Crystal record: FeMnB2 (Pmc21)

FeMnB2 was built from FeNiB2 (Pmc21; itself made from CoB by substitution) by replacing Ni by Mn.

Method
We optimised the atoms and lattice with plane-wave PBEsol in GPAW, keeping the symmetry. We then ran r2SCAN (VASP) on the result. For comparison we relaxed it with the machine-learned potential SevenNet-0.

Computing times, on virtual CPUs of a shared server
Method | k-points | One run
PBEsol (GPAW) | 13×10×8 | 3.5 min on 8 CPUs
r2SCAN (VASP) | 13×10×8 | not given
SevenNet-0 | n/a | under 1 s on 1 CPU
One run is the wall time to compute the 8-atom cell from scratch, at fixed geometry with those k-points, plus any analysis of its bands, orbitals and charges, which differs between methods.

The formation energy's elemental references include antiferromagnetic fcc Mn. Bulk FeMnB2 (FeMnB2) was computed with parallel spins. At its relaxed geometry under PBEsol, one antiparallel start ends about 140 meV per magnetic atom higher, and no other order was tried.

Structure
{"space_group": "Pmc21 (No. 26)", "abc_angstrom": [2.952, 4.034, 5.371], "angles": [90, 90, 90], "sites": [["B", "2a", 0, 0.3684, 0.0338], ["B", "2b", 0.5, 0.1333, 0.9654], ["Fe", "2b", 0.5, 0.3684, 0.3229], ["Mn", "2a", 0, 0.1276, 0.6779]]}

Stability
At 0 K, SevenNet-0 finds no imaginary vibration in a supercell of 64 atoms.

Properties
Formation energy (eV/atom): PBEsol gives −0.487, SevenNet-0 gives −0.439
Spin moment per atom (μB): PBEsol gives 0.77, r2SCAN gives 0.99
Volume per atom (Å³): PBEsol gives 8.00, SevenNet-0 gives 8.19
Bulk modulus (GPa): SevenNet-0 gives 241

It has no band gap in PBEsol, and the states at the Fermi level are mainly Fe d and Mn d.

Experiment
A sample of this composition has been made, with a cell that fits Pnma (Fries, 2017).